Relaxed structures: Zr4AlFe15Au4

A second Al atom was put on Fe sites at different distances from the first, in Al-doped ZrFe4Au. All runs used one cell of 24 atoms, in which the atoms and the lattice relaxed.

Zr4AlFe15Au4 (R3m), spin-polarized, relaxed in r2SCAN:
{"group": "R3m", "cell": {"a": 9.87, "c": 12.162}, "sites": [["Al", "3a", 0, 0, 0.3761], ["Au", "3a", 0, 0, 0.7513], ["Au", "9b", 0.0004, 0.5002, 0.7498], ["Fe", "9b", 0.0002, 0.5001, 0.3743], ["Fe", "9b", 0.0849, 0.1697, 0.5441], ["Fe", "9b", 0.1665, 0.0832, 0.2068], ["Fe", "18c", 0.0832, 0.4162, 0.542], ["Zr", "3a", 0, 0, 0.0004], ["Zr", "9b", 0.1687, 0.3374, 0.3318]]}

Zr4AlFe15Au4 (R3m), spin-polarized, relaxed in PBEsol:
{"group": "R3m", "cell": {"a": 9.664, "c": 11.891}, "sites": [["Al", "3a", 0, 0, 0.3767], ["Au", "3a", 0, 0, 0.7509], ["Au", "9b", 0.1668, 0.3337, 0.0827], ["Fe", "9b", 0.0861, 0.1721, 0.5445], ["Fe", "9b", 0.1668, 0.3336, 0.7088], ["Fe", "9b", 0.167, 0.0835, 0.2055], ["Fe", "18c", 0.0011, 0.2507, 0.8752], ["Zr", "3a", 0, 0, 0.0003], ["Zr", "9b", 0.1689, 0.3378, 0.3321]]}

Zr2AlFe7Au2 (Cmm2), close pair, spin-polarized, relaxed in r2SCAN:
{"group": "Cmm2", "cell": {"a": 9.876, "b": 9.986, "c": 7.008}, "sites": [["Al", "4e", 0, 0.3711, 0.6206], ["Au", "4d", 0.2495, 0.5, 0.7524], ["Au", "4e", 0, 0.2484, 0.2492], ["Fe", "4d", 0.1253, 0, 0.3754], ["Fe", "4d", 0.1273, 0.5, 0.3679], ["Fe", "4e", 0, 0.1225, 0.6277], ["Fe", "8f", 0.1257, 0.2483, 0.8763], ["Fe", "8f", 0.2498, 0.1246, 0.1257], ["Zr", "2a", 0, 0, 0.9992], ["Zr", "2b", 0, 0.5, 0.0105], ["Zr", "4c", 0.25, 0.25, 0.4978]]}

Zr2AlFe7Au2 (Cmm2), close pair, spin-polarized, relaxed in PBEsol:
{"group": "Cmm2", "cell": {"a": 9.695, "b": 9.777, "c": 6.833}, "sites": [["Al", "4e", 0, 0.1311, 0.6173], ["Au", "4d", 0.2487, 0, 0.7523], ["Au", "4e", 0, 0.2522, 0.2488], ["Fe", "4d", 0.1233, 0.5, 0.3776], ["Fe", "4d", 0.1314, 0, 0.3682], ["Fe", "4e", 0, 0.3785, 0.628], ["Fe", "8f", 0.1255, 0.2527, 0.8775], ["Fe", "8f", 0.2496, 0.1251, 0.1243], ["Zr", "2a", 0, 0, 0.0135], ["Zr", "2b", 0, 0.5, 0.0008], ["Zr", "4c", 0.25, 0.25, 0.4969]]}

Zr2AlFe7Au2 (P21), middle pair, spin-polarized, relaxed in r2SCAN:
{"group": "P2_1", "cell": {"a": 7.021, "b": 6.999, "c": 7.028, "beta": 90.66}, "sites": [["Al", "2a", 0.3763, 0.3762, 0.3745], ["Au", "2a", 0.249, 0.2504, 0.0006], ["Au", "2a", 0.2509, 0.7502, 0.5006], ["Fe", "2a", 0.1227, 0.1236, 0.3761], ["Fe", "2a", 0.1235, 0.374, 0.6263], ["Fe", "2a", 0.1248, 0.6249, 0.8742], ["Fe", "2a", 0.1249, 0.8749, 0.1243], ["Fe", "2a", 0.3681, 0.1268, 0.6295], ["Fe", "2a", 0.3723, 0.8745, 0.8793], ["Fe", "2a", 0.3747, 0.6281, 0.1216], ["Zr", "2a", 0.0056, 0.0013, 0.7494], ["Zr", "2a", 0.4995, 0.9952, 0.2447]]}

Zr2AlFe7Au2 (P21), middle pair, spin-polarized, relaxed in PBEsol:
{"group": "P2_1", "cell": {"a": 6.869, "b": 6.858, "c": 6.873, "beta": 90.4}, "sites": [["Al", "2a", 0.1225, 0.8777, 0.6265], ["Au", "2a", 0.2495, 0.2495, 0.5003], ["Au", "2a", 0.2518, 0.7503, 0.998], ["Fe", "2a", 0.1278, 0.13, 0.8805], ["Fe", "2a", 0.129, 0.3734, 0.1212], ["Fe", "2a", 0.1351, 0.6273, 0.3711], ["Fe", "2a", 0.376, 0.1249, 0.1259], ["Fe", "2a", 0.3762, 0.3764, 0.8737], ["Fe", "2a", 0.3766, 0.8726, 0.3727], ["Fe", "2a", 0.3782, 0.6224, 0.6221], ["Zr", "2a", 0.0001, 0.4948, 0.7571], ["Zr", "2a", 0.4942, 0.5008, 0.2494]]}

Zr2AlFe7Au2 (Pm), far pair, spin-polarized, relaxed in r2SCAN:
{"group": "Pm", "cell": {"a": 5.0, "b": 4.939, "c": 7.019, "beta": 90.92}, "sites": [["Al", "1a", 0.7542, 0, 0.6258], ["Au", "1a", 0.5022, 0, 0.2504], ["Au", "1b", 0.9989, 0.5, 0.7503], ["Fe", "1a", 0.2544, 0, 0.6253], ["Fe", "1b", 0.2483, 0.5, 0.1268], ["Fe", "1b", 0.7493, 0.5, 0.1235], ["Fe", "2c", 0.0034, 0.2521, 0.3707], ["Fe", "2c", 0.4975, 0.2503, 0.8767], ["Zr", "1a", 0.0026, 0, 0.0039], ["Zr", "1b", 0.4883, 0.5, 0.4994]]}

Zr2AlFe7Au2 (Pm), far pair, spin-polarized, relaxed in PBEsol:
{"group": "Pm", "cell": {"a": 4.875, "b": 4.84, "c": 6.854, "beta": 90.37}, "sites": [["Al", "1a", 0.7558, 0, 0.6242], ["Au", "1a", 0.5012, 0, 0.2498], ["Au", "1b", 0.998, 0.5, 0.7516], ["Fe", "1a", 0.2539, 0, 0.6295], ["Fe", "1b", 0.2531, 0.5, 0.1237], ["Fe", "1b", 0.7501, 0.5, 0.1226], ["Fe", "2c", 0.0027, 0.2573, 0.3704], ["Fe", "2c", 0.4951, 0.2513, 0.877], ["Zr", "1a", 0.003, 0, 0.0056], ["Zr", "1b", 0.4892, 0.5, 0.4984]]}
